Relaxed structures: In3Al2As5

A uniaxial stress strained In3Al2As5 along [0001]. Positive strain is tensile. Indices refer to the conventional cell of the ordered crystal (R3m). On the cubic axes of the simpler crystal in which Al and In aren't told apart, [0001] is of the type <111>. The atoms and the rest of the lattice relaxed, so that the only stress is the imposed one.

In3Al2As5 (R3m), relaxed in vdW-DF3-opt1 (Quantum ESPRESSO):
{"group": "R3m", "cell": {"a": 4.199, "c": 51.551}, "sites": [["Al", "3a", 0, 0, 0.3478], ["Al", "3a", 0, 0, 0.9521], ["As", "3a", 0, 0, 0.0001], ["As", "3a", 0, 0, 0.2012], ["As", "3a", 0, 0, 0.3954], ["As", "3a", 0, 0, 0.6046], ["As", "3a", 0, 0, 0.7983], ["In", "3a", 0, 0, 0.1501], ["In", "3a", 0, 0, 0.5532], ["In", "3a", 0, 0, 0.7472]]}

In3Al2As5 (R3m), relaxed in r2SCAN50 (our DFT code):
{"group": "R3m", "cell": {"a": 4.15, "c": 50.969}, "sites": [["Al", "3a", 0, 0, 0.348], ["Al", "3a", 0, 0, 0.9521], ["As", "3a", 0, 0, 0.0001], ["As", "3a", 0, 0, 0.2011], ["As", "3a", 0, 0, 0.3957], ["As", "3a", 0, 0, 0.6042], ["As", "3a", 0, 0, 0.7984], ["In", "3a", 0, 0, 0.1501], ["In", "3a", 0, 0, 0.5529], ["In", "3a", 0, 0, 0.7474]]}

In3Al2As5 (R3m), +1.5% uniaxial strain along [0001], relaxed in r2SCAN (our DFT code):
{"group": "R3m", "cell": {"a": 4.181, "c": 52.288}, "sites": [["Al", "3a", 0, 0, 0.0476], ["Al", "3a", 0, 0, 0.652], ["As", "3a", 0, 0, 0.0001], ["As", "3a", 0, 0, 0.2019], ["As", "3a", 0, 0, 0.3956], ["As", "3a", 0, 0, 0.6048], ["As", "3a", 0, 0, 0.799], ["In", "3a", 0, 0, 0.2526], ["In", "3a", 0, 0, 0.4467], ["In", "3a", 0, 0, 0.8497]]}

In3Al2As5 (R3m), +1.5% uniaxial strain along [0001], relaxed in PBEsol (our DFT code):
{"group": "R3m", "cell": {"a": 4.172, "c": 52.107}, "sites": [["Al", "3a", 0, 0, 0.0477], ["Al", "3a", 0, 0, 0.652], ["As", "3a", 0, 0, 0.0001], ["As", "3a", 0, 0, 0.2019], ["As", "3a", 0, 0, 0.3957], ["As", "3a", 0, 0, 0.6047], ["As", "3a", 0, 0, 0.799], ["In", "3a", 0, 0, 0.2525], ["In", "3a", 0, 0, 0.4467], ["In", "3a", 0, 0, 0.8497]]}

In3Al2As5 (R3m), +1.5% uniaxial strain along [0001], relaxed in vdW-DF3-opt1 (Quantum ESPRESSO):
{"group": "R3m", "cell": {"a": 4.186, "c": 52.325}, "sites": [["Al", "3a", 0, 0, 0.348], ["Al", "3a", 0, 0, 0.9523], ["As", "3a", 0, 0, 0.201], ["As", "3a", 0, 0, 0.3952], ["As", "3a", 0, 0, 0.6044], ["As", "3a", 0, 0, 0.7981], ["As", "3a", 0, 0, 0.9999], ["In", "3a", 0, 0, 0.1503], ["In", "3a", 0, 0, 0.5533], ["In", "3a", 0, 0, 0.7474]]}

In3Al2As5 (R3m), +1.5% uniaxial strain along [0001], relaxed in HSE06 (our DFT code):
{"group": "R3m", "cell": {"a": 4.183, "c": 52.289}, "sites": [["Al", "3a", 0, 0, 0.0477], ["Al", "3a", 0, 0, 0.652], ["As", "3a", 0, 0, 0.0001], ["As", "3a", 0, 0, 0.2019], ["As", "3a", 0, 0, 0.3957], ["As", "3a", 0, 0, 0.6047], ["As", "3a", 0, 0, 0.799], ["In", "3a", 0, 0, 0.2526], ["In", "3a", 0, 0, 0.4468], ["In", "3a", 0, 0, 0.8497]]}

In3Al2As5 (R3m), +1.5% uniaxial strain along [0001], relaxed in r2SCAN50 (our DFT code):
{"group": "R3m", "cell": {"a": 4.136, "c": 51.734}, "sites": [["Al", "3a", 0, 0, 0.3482], ["Al", "3a", 0, 0, 0.9522], ["As", "3a", 0, 0, 0.2009], ["As", "3a", 0, 0, 0.3955], ["As", "3a", 0, 0, 0.604], ["As", "3a", 0, 0, 0.7982], ["As", "3a", 0, 0, 0.9999], ["In", "3a", 0, 0, 0.1503], ["In", "3a", 0, 0, 0.5531], ["In", "3a", 0, 0, 0.7476]]}

In3Al2As5 (R3m), +3% uniaxial strain along [0001], relaxed in r2SCAN (our DFT code):
{"group": "R3m", "cell": {"a": 4.169, "c": 53.061}, "sites": [["Al", "3a", 0, 0, 0.3482], ["Al", "3a", 0, 0, 0.9525], ["As", "3a", 0, 0, 0.2009], ["As", "3a", 0, 0, 0.395], ["As", "3a", 0, 0, 0.6042], ["As", "3a", 0, 0, 0.7979], ["As", "3a", 0, 0, 0.9998], ["In", "3a", 0, 0, 0.1505], ["In", "3a", 0, 0, 0.5535], ["In", "3a", 0, 0, 0.7475]]}

In3Al2As5 (R3m), +3% uniaxial strain along [0001], relaxed in PBEsol (our DFT code):
{"group": "R3m", "cell": {"a": 4.159, "c": 52.877}, "sites": [["Al", "3a", 0, 0, 0.0476], ["Al", "3a", 0, 0, 0.6518], ["As", "3a", 0, 0, 0.0002], ["As", "3a", 0, 0, 0.202], ["As", "3a", 0, 0, 0.3959], ["As", "3a", 0, 0, 0.6049], ["As", "3a", 0, 0, 0.7991], ["In", "3a", 0, 0, 0.2524], ["In", "3a", 0, 0, 0.4466], ["In", "3a", 0, 0, 0.8495]]}

In3Al2As5 (R3m), +3% uniaxial strain along [0001], relaxed in vdW-DF3-opt1 (Quantum ESPRESSO):
{"group": "R3m", "cell": {"a": 4.173, "c": 53.098}, "sites": [["Al", "3a", 0, 0, 0.0475], ["Al", "3a", 0, 0, 0.6519], ["As", "3a", 0, 0, 0.0002], ["As", "3a", 0, 0, 0.2021], ["As", "3a", 0, 0, 0.3958], ["As", "3a", 0, 0, 0.605], ["As", "3a", 0, 0, 0.7991], ["In", "3a", 0, 0, 0.2524], ["In", "3a", 0, 0, 0.4465], ["In", "3a", 0, 0, 0.8495]]}

In3Al2As5 (R3m), +3% uniaxial strain along [0001], relaxed in HSE06 (our DFT code):
{"group": "R3m", "cell": {"a": 4.171, "c": 53.062}, "sites": [["Al", "3a", 0, 0, 0.0475], ["Al", "3a", 0, 0, 0.6518], ["As", "3a", 0, 0, 0.0002], ["As", "3a", 0, 0, 0.202], ["As", "3a", 0, 0, 0.3959], ["As", "3a", 0, 0, 0.6049], ["As", "3a", 0, 0, 0.7991], ["In", "3a", 0, 0, 0.2524], ["In", "3a", 0, 0, 0.4466], ["In", "3a", 0, 0, 0.8496]]}

In3Al2As5 (R3m), +3% uniaxial strain along [0001], relaxed in r2SCAN50 (our DFT code):
{"group": "R3m", "cell": {"a": 4.124, "c": 52.498}, "sites": [["Al", "3a", 0, 0, 0.0476], ["Al", "3a", 0, 0, 0.6517], ["As", "3a", 0, 0, 0.0002], ["As", "3a", 0, 0, 0.2019], ["As", "3a", 0, 0, 0.3961], ["As", "3a", 0, 0, 0.6046], ["As", "3a", 0, 0, 0.7992], ["In", "3a", 0, 0, 0.2522], ["In", "3a", 0, 0, 0.4468], ["In", "3a", 0, 0, 0.8495]]}

In3Al2As5 (R3m), +4.5% uniaxial strain along [0001], relaxed in r2SCAN (our DFT code):
{"group": "R3m", "cell": {"a": 4.158, "c": 53.834}, "sites": [["Al", "3a", 0, 0, 0.3483], ["Al", "3a", 0, 0, 0.9527], ["As", "3a", 0, 0, 0.2008], ["As", "3a", 0, 0, 0.3949], ["As", "3a", 0, 0, 0.6041], ["As", "3a", 0, 0, 0.7978], ["As", "3a", 0, 0, 0.9996], ["In", "3a", 0, 0, 0.1506], ["In", "3a", 0, 0, 0.5536], ["In", "3a", 0, 0, 0.7477]]}

In3Al2As5 (R3m), +4.5% uniaxial strain along [0001], relaxed in PBEsol (our DFT code):
{"group": "R3m", "cell": {"a": 4.147, "c": 53.647}, "sites": [["Al", "3a", 0, 0, 0.3483], ["Al", "3a", 0, 0, 0.9526], ["As", "3a", 0, 0, 0.2007], ["As", "3a", 0, 0, 0.395], ["As", "3a", 0, 0, 0.604], ["As", "3a", 0, 0, 0.7978], ["As", "3a", 0, 0, 0.9996], ["In", "3a", 0, 0, 0.1506], ["In", "3a", 0, 0, 0.5536], ["In", "3a", 0, 0, 0.7478]]}

In3Al2As5 (R3m), +4.5% uniaxial strain along [0001], relaxed in vdW-DF3-opt1 (Quantum ESPRESSO):
{"group": "R3m", "cell": {"a": 4.161, "c": 53.871}, "sites": [["Al", "3a", 0, 0, 0.3482], ["Al", "3a", 0, 0, 0.9526], ["As", "3a", 0, 0, 0.2008], ["As", "3a", 0, 0, 0.3949], ["As", "3a", 0, 0, 0.6041], ["As", "3a", 0, 0, 0.7978], ["As", "3a", 0, 0, 0.9996], ["In", "3a", 0, 0, 0.1507], ["In", "3a", 0, 0, 0.5537], ["In", "3a", 0, 0, 0.7477]]}

In3Al2As5 (R3m), +4.5% uniaxial strain along [0001], relaxed in HSE06 (our DFT code):
{"group": "R3m", "cell": {"a": 4.16, "c": 53.835}, "sites": [["Al", "3a", 0, 0, 0.0474], ["Al", "3a", 0, 0, 0.6517], ["As", "3a", 0, 0, 0.0003], ["As", "3a", 0, 0, 0.2021], ["As", "3a", 0, 0, 0.396], ["As", "3a", 0, 0, 0.605], ["As", "3a", 0, 0, 0.7992], ["In", "3a", 0, 0, 0.2523], ["In", "3a", 0, 0, 0.4465], ["In", "3a", 0, 0, 0.8494]]}

In3Al2As5 (R3m), +4.5% uniaxial strain along [0001], relaxed in r2SCAN50 (our DFT code):
{"group": "R3m", "cell": {"a": 4.112, "c": 53.263}, "sites": [["Al", "3a", 0, 0, 0.3485], ["Al", "3a", 0, 0, 0.9525], ["As", "3a", 0, 0, 0.2007], ["As", "3a", 0, 0, 0.3953], ["As", "3a", 0, 0, 0.6037], ["As", "3a", 0, 0, 0.7979], ["As", "3a", 0, 0, 0.9996], ["In", "3a", 0, 0, 0.1506], ["In", "3a", 0, 0, 0.5534], ["In", "3a", 0, 0, 0.7479]]}

In3Al2As5 (R3m), +4.5% uniaxial strain along [0001], other dimensions held, relaxed in r2SCAN (our DFT code):
{"group": "R3m", "cell": {"a": 4.194, "c": 53.834}, "sites": [["Al", "3a", 0, 0, 0.3483], ["Al", "3a", 0, 0, 0.9526], ["As", "3a", 0, 0, 0.2009], ["As", "3a", 0, 0, 0.395], ["As", "3a", 0, 0, 0.6042], ["As", "3a", 0, 0, 0.7979], ["As", "3a", 0, 0, 0.9997], ["In", "3a", 0, 0, 0.1504], ["In", "3a", 0, 0, 0.5534], ["In", "3a", 0, 0, 0.7475]]}

In3Al2As5 (R3m), +4.5% uniaxial strain along [0001], other dimensions held, relaxed in PBEsol (our DFT code):
{"group": "R3m", "cell": {"a": 4.186, "c": 53.647}, "sites": [["Al", "3a", 0, 0, 0.0475], ["Al", "3a", 0, 0, 0.6517], ["As", "3a", 0, 0, 0.0003], ["As", "3a", 0, 0, 0.202], ["As", "3a", 0, 0, 0.396], ["As", "3a", 0, 0, 0.6048], ["As", "3a", 0, 0, 0.7992], ["In", "3a", 0, 0, 0.2523], ["In", "3a", 0, 0, 0.4466], ["In", "3a", 0, 0, 0.8495]]}

In3Al2As5 (R3m), +4.5% uniaxial strain along [0001], other dimensions held, relaxed in vdW-DF3-opt1 (Quantum ESPRESSO):
{"group": "R3m", "cell": {"a": 4.199, "c": 53.871}, "sites": [["Al", "3a", 0, 0, 0.0474], ["Al", "3a", 0, 0, 0.6518], ["As", "3a", 0, 0, 0.0003], ["As", "3a", 0, 0, 0.2021], ["As", "3a", 0, 0, 0.3958], ["As", "3a", 0, 0, 0.605], ["As", "3a", 0, 0, 0.7992], ["In", "3a", 0, 0, 0.2524], ["In", "3a", 0, 0, 0.4465], ["In", "3a", 0, 0, 0.8495]]}

In3Al2As5 (R3m), +4.5% uniaxial strain along [0001], other dimensions held, relaxed in HSE06 (our DFT code):
{"group": "R3m", "cell": {"a": 4.196, "c": 53.835}, "sites": [["Al", "3a", 0, 0, 0.0474], ["Al", "3a", 0, 0, 0.6517], ["As", "3a", 0, 0, 0.0003], ["As", "3a", 0, 0, 0.202], ["As", "3a", 0, 0, 0.3959], ["As", "3a", 0, 0, 0.6049], ["As", "3a", 0, 0, 0.7992], ["In", "3a", 0, 0, 0.2524], ["In", "3a", 0, 0, 0.4467], ["In", "3a", 0, 0, 0.8496]]}

In3Al2As5 (R3m), +4.5% uniaxial strain along [0001], other dimensions held, relaxed in r2SCAN50 (our DFT code):
{"group": "R3m", "cell": {"a": 4.15, "c": 53.263}, "sites": [["Al", "3a", 0, 0, 0.3484], ["Al", "3a", 0, 0, 0.9524], ["As", "3a", 0, 0, 0.2007], ["As", "3a", 0, 0, 0.3954], ["As", "3a", 0, 0, 0.6038], ["As", "3a", 0, 0, 0.7981], ["As", "3a", 0, 0, 0.9997], ["In", "3a", 0, 0, 0.1504], ["In", "3a", 0, 0, 0.5532], ["In", "3a", 0, 0, 0.7478]]}
